Relaxed structures: Ca6PdBi2

The outermost plane of Ca on both faces of a (10-10) film of Ca6PdBi2 was replaced by Mg, Sr or Y. The film has 9 atoms in its cell. They relaxed, at the in-plane lattice that an earlier step gave it.

A (10-10) film of Ca6PdBi2, about 7 Å thick (on the ordered crystal's own axes), relaxed in PBEsol:
9
Lattice="8.3678 0 0 0 4.4749 0 0 0 18.8738" pbc="T T F"
Ca 6.214 0 6.641
Bi 8.291 2.237 7.131
Ca 3.061 2.237 7.573
Ca 0.694 0 9.437
Pd 4.122 0 9.437
Ca 6.074 2.237 9.437
Ca 3.061 2.237 11.301
Bi 8.291 2.237 11.743
Ca 6.214 0 12.233

A (10-10) film of Ca6PdBi2, about 7 Å thick (on the ordered crystal's own axes), relaxed in r2SCAN:
9
Lattice="8.3678 0 0 0 4.4749 0 0 0 18.8738" pbc="T T F"
Ca 6.248 0 6.51
Bi 8.288 2.237 7.133
Ca 3.061 2.237 7.492
Ca 0.726 0 9.437
Pd 4.062 0 9.437
Ca 6.04 2.237 9.437
Ca 3.061 2.237 11.382
Bi 8.288 2.237 11.741
Ca 6.248 0 12.364

A (10-10) film of Ca6PdBi2, about 7 Å thick (on the ordered crystal's own axes), with Mg for the outermost Ca, relaxed in PBEsol:
9
Lattice="8.3678 0 0 0 4.4749 0 0 0 18.5914" pbc="T T F"
Bi 8.206 2.237 6.872
Mg 6.177 0 7.063
Ca 3.116 2.237 7.432
Ca 0.657 0 9.296
Pd 4.237 0 9.296
Ca 6.133 2.237 9.296
Ca 3.116 2.237 11.16
Mg 6.177 0 11.528
Bi 8.206 2.237 11.719

A (10-10) film of Ca6PdBi2, about 7 Å thick (on the ordered crystal's own axes), with Mg for the outermost Ca, relaxed in r2SCAN:
9
Lattice="8.3678 0 0 0 4.4749 0 0 0 18.5914" pbc="T T F"
Bi 8.191 2.237 6.873
Mg 6.243 0 7.009
Ca 3.096 2.237 7.377
Ca 0.656 0 9.296
Pd 4.206 0 9.296
Ca 6.101 2.237 9.296
Ca 3.096 2.237 11.214
Mg 6.243 0 11.582
Bi 8.191 2.237 11.718

A (10-10) film of Ca6PdBi2, about 7 Å thick (on the ordered crystal's own axes), with Sr for the outermost Ca, relaxed in PBEsol:
9
Lattice="8.3678 0 0 0 4.4749 0 0 0 18.5914" pbc="T T F"
Sr 6.193 0 6.198
Bi 8.331 2.237 7.028
Ca 3.059 2.237 7.427
Ca 0.738 0 9.296
Pd 4.05 0 9.296
Ca 6.067 2.237 9.296
Ca 3.059 2.237 11.164
Bi 8.331 2.237 11.563
Sr 6.193 0 12.394

A (10-10) film of Ca6PdBi2, about 7 Å thick (on the ordered crystal's own axes), with Sr for the outermost Ca, relaxed in r2SCAN:
9
Lattice="8.3678 0 0 0 4.4749 0 0 0 18.5914" pbc="T T F"
Sr 6.253 0 6.011
Bi 8.319 2.237 7.047
Ca 3.057 2.237 7.325
Ca 0.771 0 9.296
Pd 3.973 0 9.296
Ca 6.022 2.237 9.296
Ca 3.057 2.237 11.266
Bi 8.319 2.237 11.545
Sr 6.253 0 12.581

A (10-10) film of Ca6PdBi2, about 7 Å thick (on the ordered crystal's own axes), with Y for the outermost Ca, relaxed in PBEsol:
9
Lattice="8.3678 0 0 0 4.4749 0 0 0 18.5914" pbc="T T F"
Y 6.141 0 6.805
Bi 8.271 2.237 6.91
Ca 3.069 2.237 7.443
Ca 0.644 0 9.296
Pd 4.321 0 9.296
Ca 6.096 2.237 9.296
Ca 3.069 2.237 11.149
Bi 8.271 2.237 11.682
Y 6.141 0 11.786

A (10-10) film of Ca6PdBi2, about 7 Å thick (on the ordered crystal's own axes), with Y for the outermost Ca, relaxed in r2SCAN:
9
Lattice="8.3678 0 0 0 4.4749 0 0 0 18.5914" pbc="T T F"
Y 6.155 0 6.702
Bi 8.279 2.237 6.892
Ca 3.065 2.237 7.391
Ca 0.644 0 9.296
Pd 4.298 0 9.296
Ca 6.083 2.237 9.296
Ca 3.065 2.237 11.201
Bi 8.279 2.237 11.7
Y 6.155 0 11.89
